Relaxed structures: Zr2TiMoSi8

A uniaxial stress strained Zr2TiMoSi8 along [100]. Positive strain is tensile. Indices refer to the conventional cell of the ordered crystal (P2). The atoms and the rest of the lattice relaxed, so that the only stress is the imposed one.

Zr2TiMoSi8 (P2), relaxed in PBE (VASP):
{"group": "P2", "cell": {"a": 6.082, "b": 4.916, "c": 6.103, "beta": 92.07}, "sites": [["Mo", "1d", 0.5, 0.9971, 0.5], ["Si", "2e", 0.1556, 0.0035, 0.1717], ["Si", "2e", 0.1585, 0.7552, 0.6464], ["Si", "2e", 0.3389, 0.4921, 0.3472], ["Si", "2e", 0.3477, 0.2478, 0.8322], ["Ti", "1b", 0, 0.2544, 0.5], ["Zr", "1a", 0, 0.5005, 0], ["Zr", "1c", 0.5, 0.7506, 0]]}

Zr2TiMoSi8 (P2), -1% uniaxial strain along [100], relaxed in PBE (VASP):
{"group": "P2", "cell": {"a": 6.021, "b": 4.92, "c": 6.13, "beta": 92.13}, "sites": [["Mo", "1d", 0.5, 0.9981, 0.5], ["Si", "2e", 0.155, 0.0043, 0.1726], ["Si", "2e", 0.1582, 0.754, 0.6468], ["Si", "2e", 0.3386, 0.4934, 0.3471], ["Si", "2e", 0.3477, 0.2471, 0.8313], ["Ti", "1b", 0, 0.2532, 0.5], ["Zr", "1a", 0, 0.5008, 0], ["Zr", "1c", 0.5, 0.7501, 0]]}

Zr2TiMoSi8 (P2), +1% uniaxial strain along [100], relaxed in PBE (VASP):
{"group": "P2", "cell": {"a": 6.079, "b": 4.911, "c": 6.143, "beta": 92.02}, "sites": [["Mo", "1d", 0.5, 0.0039, 0.5], ["Si", "2e", 0.1669, 0.7514, 0.6523], ["Si", "2e", 0.1708, 0.9972, 0.1562], ["Si", "2e", 0.3474, 0.5092, 0.3391], ["Si", "2e", 0.354, 0.2436, 0.8412], ["Ti", "1c", 0.5, 0.7446, 0], ["Zr", "1a", 0, 0.4997, 0], ["Zr", "1b", 0, 0.2489, 0.5]]}

Zr2TiMoSi8 (P2), +2% uniaxial strain along [100], relaxed in PBE (VASP):
{"group": "P2", "cell": {"a": 6.055, "b": 4.906, "c": 6.204, "beta": 91.98}, "sites": [["Mo", "1d", 0.5, 0.0048, 0.5], ["Si", "2e", 0.166, 0.7508, 0.6523], ["Si", "2e", 0.1699, 0.9979, 0.1569], ["Si", "2e", 0.3476, 0.5104, 0.3393], ["Si", "2e", 0.3544, 0.2426, 0.8409], ["Ti", "1c", 0.5, 0.7436, 0], ["Zr", "1a", 0, 0.4999, 0], ["Zr", "1b", 0, 0.2485, 0.5]]}

Zr2TiMoSi8 (P2), +2% uniaxial strain along [100], other dimensions held, relaxed in PBE (VASP):
{"group": "P2", "cell": {"a": 6.104, "b": 4.916, "c": 6.204, "beta": 92.11}, "sites": [["Mo", "1d", 0.5, 0.0043, 0.5], ["Si", "2e", 0.1667, 0.751, 0.6518], ["Si", "2e", 0.1704, 0.9977, 0.1563], ["Si", "2e", 0.3477, 0.5095, 0.3395], ["Si", "2e", 0.3545, 0.2433, 0.8411], ["Ti", "1c", 0.5, 0.7441, 0], ["Zr", "1a", 0, 0.4999, 0], ["Zr", "1b", 0, 0.2487, 0.5]]}
